BaSrIrMg (R3m)

This crystal was modelled from BaSrIrZn (R3m) by replacing Zn by Mg.

Method
Structure relaxed by r2SCAN in the program VASP. Relaxed separately: PBEsol (GPAW), the machine-learned potential PET-OMAD-S and SOGGA11 (VASP).

Computing times, on virtual CPUs of a shared Intel Xeon server
Method | k-points | One run
r2SCAN (VASP) | 10×10×10 | not given
PBEsol (GPAW) | 10×10×10 | 4.7 min on 8 CPUs
SOGGA11 (VASP) | 10×10×10 | not given
PET-OMAD-S | n/a | under 1 s on 1 CPU
One run is the wall time to compute the 4-atom cell from scratch, at fixed geometry with those k-points, plus any analysis of its bands, orbitals and charges, which differs between methods.

In a related crystal, the mean Fermi velocity still moved on a denser k-mesh. The Fermi velocity is from interpolated bands, which at times puts it 10 to 20% too low. SOGGA11 is a GGA of the Minnesota family, which keeps the gradient expansion to second order and was otherwise fitted to molecules. The density of states is a broadened average over interpolated bands, and can be 20% or more from the value at the Fermi level itself.

Structure
The crystal is trigonal (R3m). Its primitive cell in extended XYZ format, in Å:
4
Lattice="-4.5475 0 0 2.2737 -3.9382 0 2.2737 1.3127 8.3451" pbc="T T T"
Mg 2.274 -1.313 6.178
Sr 0 -2.625 4.219
Ba 0 -2.625 8.338
Ir 0 0 6.221

Properties
Formation energy (eV/atom): r2SCAN gives −0.218, PBEsol gives −0.113, PET-OMAD-S gives −0.118, SOGGA11 gives −0.235
Volume per atom (Å³): r2SCAN gives 37.36, PBEsol gives 35.57, PET-OMAD-S gives 37.05, SOGGA11 gives 42.40
Density of states at E_F (states/eV per atom): r2SCAN gives 0.73, PBEsol gives 0.76, SOGGA11 gives 0.65
Mean Fermi velocity (10⁵ m/s): r2SCAN gives 3.7, PBEsol gives 3.5, SOGGA11 gives 3.7

It has no band gap in r2SCAN.

Stability
At 0 K, PET-OMAD-S finds almost no stiffness against one strain.